Relaxed structures: Hf4Co7Ge6

In Hf4Co7Ge6, every Co atom was replaced by Ni or Pt. Each began in the structure of Hf4Co7Ge6, and the atoms and the lattice relaxed within its symmetry.

Hf4Pt7Ge6 (Im-3m), held on the lattice of Hf4Co7Ge6, relaxed in PBE (VASP):
{"group": "Im-3m", "cell": {"a": 7.839}, "sites": [["Ge", "12e", 0, 0, 0.3048], ["Hf", "8c", 0.25, 0.25, 0.25], ["Pt", "2a", 0, 0, 0], ["Pt", "12d", 0, 0.25, 0.5]]}
